Ta3VWCr (Imm2)

Ta3VWCr was modelled from Ta4WCr (P4/mmm) by replacing 25% of the Ta by V in an ordered pattern.

Method
We optimised the atoms and lattice with plane-wave PBEsol, keeping the symmetry. For comparison we relaxed it with the hybrid HSE06, the machine-learned potential SevenNet-0 and r2SCAN.

Computing times, on virtual CPUs of a shared AMD EPYC server
Method | k-points | One run
PBEsol | 7×7×7 | 2.2 min on 1 CPU
r2SCAN | 7×7×7 | 2.1 min on 1 CPU
HSE06 | 7×7×7 | 92 s on 12 CPUs
SevenNet-0 | n/a | under 1 s on 1 CPU
One run is the wall time to compute the 12-atom cell from scratch, at fixed geometry with those k-points, plus any analysis of its bands, orbitals and charges, which differs between methods.

PBEsol: This metal's shear constants change too much with the k-mesh or smearing to give. The properties listed below are for a state with no moment on Cr. HSE06 tends to make a metal's bands too wide and its moments too large, so a GGA is often nearer to measurement. The density of states is a broadened average over interpolated bands, and can be 20% or more from the value at the Fermi level itself.

Structure
The crystal is orthorhombic (Imm2). Its primitive cell in extended XYZ format, in Å:
12
Lattice="-3.1264 3.1264 0 -3.1298 -3.1298 0 3.1281 0.0017 9.4945" pbc="T T T"
Cr -1.565 -1.565 4.779
Cr -1.563 1.563 4.775
Ta 0 0 3.289
Ta -3.128 -0.002 3.256
Ta -3.128 -0.002 6.188
Ta -1.563 1.563 1.575
Ta -1.565 -1.565 7.889
Ta -1.563 1.563 7.897
V 0 0 6.198
V -1.565 -1.565 1.552
W 0 0 0.033
W -3.128 -0.002 0.04

Properties
Property | PBEsol | HSE06 | SevenNet-0 | r2SCAN
Formation energy (eV/atom) | 0.005 | 0.154 | −0.063 | 0.046
Volume per atom (Å³) | 15.48 | 15.77 | 16.06 | 15.79
Bulk modulus (GPa) | 228 | n/a | 210 | n/a
Density of states within 0.4 eV of E_F (states/eV per atom) | 1.07 | 0.79 | n/a | 1.05

It has no band gap in PBEsol. It has none in HSE06 either.

Stability
At 0 K, PBEsol finds no imaginary vibration at the zone centre, though r2SCAN finds it unstable against strain. Its PBEsol energy of mixing from Ta4WCr and V4WCr in the P4/mmm structure is +35 meV/atom.